Relaxed structures: TaNbSe8

In TaNbSe8, a fraction x of the Nb atoms was replaced by V. Every composition used one cell of 20 atoms with 2 of these sites, and the atoms and the lattice relaxed.

TaVSe8 (P422), relaxed in PBEsol:
{"group": "P422", "cell": {"a": 5.817, "c": 6.272}, "sites": [["Se", "8p", 0.1382, 0.3308, 0.2582], ["Ta", "1a", 0, 0, 0], ["V", "1b", 0, 0, 0.5]]}
